Relaxed structures: Hf2SSe2Te

One point defect at a time was put into Hf2SSe2Te: S-on-Se antisite (site 1 of 2); Hf vacancy (next to 3 Se and 3 Te); Hf interstitial. The perfect cell has 24 atoms. Its lattice was held, and the atoms relaxed.

A neutral S-on-Se antisite (site 1 of 2) in Hf2SSe2Te (P3m1), 24-atom cell, relaxed in r2SCAN+D3(BJ):
{"group": "P3m1", "cell": {"a": 7.536, "c": 12.593}, "sites": [["Hf", "1b", "1/3", "2/3", 0.5164], ["Hf", "1b", "1/3", "2/3", 0.9877], ["Hf", "3d", 0.3305, 0.1653, 0.9881], ["Hf", "3d", 0.3334, 0.1667, 0.5174], ["S", "1a", 0, 0, 0.0982], ["S", "1c", "2/3", "1/3", 0.8815], ["S", "3d", 0.1673, 0.3346, 0.88], ["Se", "1a", 0, 0, 0.6369], ["Se", "3d", 0.0005, 0.5003, 0.6365], ["Se", "3d", 0.5001, 0.0002, 0.1128], ["Te", "1c", "2/3", "1/3", 0.369], ["Te", "3d", 0.1662, 0.3324, 0.3685]]}

A neutral S-on-Se antisite (site 1 of 2) in Hf2SSe2Te (P3m1), 24-atom cell, relaxed in PBE+D3(BJ):
{"group": "P3m1", "cell": {"a": 7.426, "c": 12.374}, "sites": [["Hf", "1b", "1/3", "2/3", 0.5157], ["Hf", "1b", "1/3", "2/3", 0.9881], ["Hf", "3d", 0.3305, 0.1652, 0.9887], ["Hf", "3d", 0.3334, 0.1667, 0.5172], ["S", "1a", 0, 0, 0.1041], ["S", "1c", "2/3", "1/3", 0.8775], ["S", "3d", 0.1672, 0.3344, 0.8758], ["Se", "1a", 0, 0, 0.6422], ["Se", "3d", 0.0008, 0.5004, 0.6416], ["Se", "3d", 0.5001, 0.0002, 0.1189], ["Te", "1c", "2/3", "1/3", 0.3621], ["Te", "3d", 0.166, 0.3319, 0.3613]]}

A neutral Hf vacancy (next to 3 Se and 3 Te) in Hf2SSe2Te (P3m1), 24-atom cell, relaxed in r2SCAN+D3(BJ):
{"group": "P3m1", "cell": {"a": 7.536, "c": 12.593}, "sites": [["Hf", "1a", 0, 0, 0.9831], ["Hf", "3d", 0.0009, 0.5005, 0.9804], ["Hf", "3d", 0.0108, 0.5054, 0.5374], ["S", "1b", "1/3", "2/3", 0.8739], ["S", "3d", 0.3313, 0.1656, 0.8755], ["Se", "1c", "2/3", "1/3", 0.103], ["Se", "1c", "2/3", "1/3", 0.6468], ["Se", "3d", 0.1572, 0.3144, 0.633], ["Se", "3d", 0.1673, 0.3347, 0.1074], ["Te", "1b", "1/3", "2/3", 0.3762], ["Te", "3d", 0.3983, 0.1992, 0.3664]]}

A neutral Hf interstitial in Hf2SSe2Te (P3m1), 24-atom cell, relaxed in r2SCAN+D3(BJ):
{"group": "P3m1", "cell": {"a": 7.536, "c": 12.593}, "sites": [["Hf", "1a", 0, 0, 0.007], ["Hf", "1a", 0, 0, 0.5225], ["Hf", "1a", 0, 0, 0.7697], ["Hf", "3d", 0.0084, 0.5042, 0.9971], ["Hf", "3d", 0.5044, 0.0088, 0.5221], ["S", "1b", "1/3", "2/3", 0.885], ["S", "3d", 0.3286, 0.1643, 0.8847], ["Se", "1c", "2/3", "1/3", 0.1143], ["Se", "1c", "2/3", "1/3", 0.6476], ["Se", "3d", 0.1694, 0.3389, 0.6488], ["Se", "3d", 0.1698, 0.3397, 0.1247], ["Te", "1b", "1/3", "2/3", 0.3819], ["Te", "3d", 0.333, 0.1665, 0.3755]]}

A neutral Hf interstitial in Hf2SSe2Te (P3m1), 24-atom cell, relaxed in PBE+D3(BJ):
{"group": "P3m1", "cell": {"a": 7.426, "c": 12.374}, "sites": [["Hf", "1a", 0, 0, 0.0111], ["Hf", "1a", 0, 0, 0.519], ["Hf", "1a", 0, 0, 0.7697], ["Hf", "3d", 0.0077, 0.5039, 0.0009], ["Hf", "3d", 0.5043, 0.0086, 0.518], ["S", "1b", "1/3", "2/3", 0.884], ["S", "3d", 0.3316, 0.1658, 0.8846], ["Se", "1c", "2/3", "1/3", 0.1245], ["Se", "1c", "2/3", "1/3", 0.6491], ["Se", "3d", 0.1696, 0.3391, 0.1337], ["Se", "3d", 0.1713, 0.3425, 0.6492], ["Te", "1b", "1/3", "2/3", 0.3716], ["Te", "3d", 0.3326, 0.1663, 0.366]]}
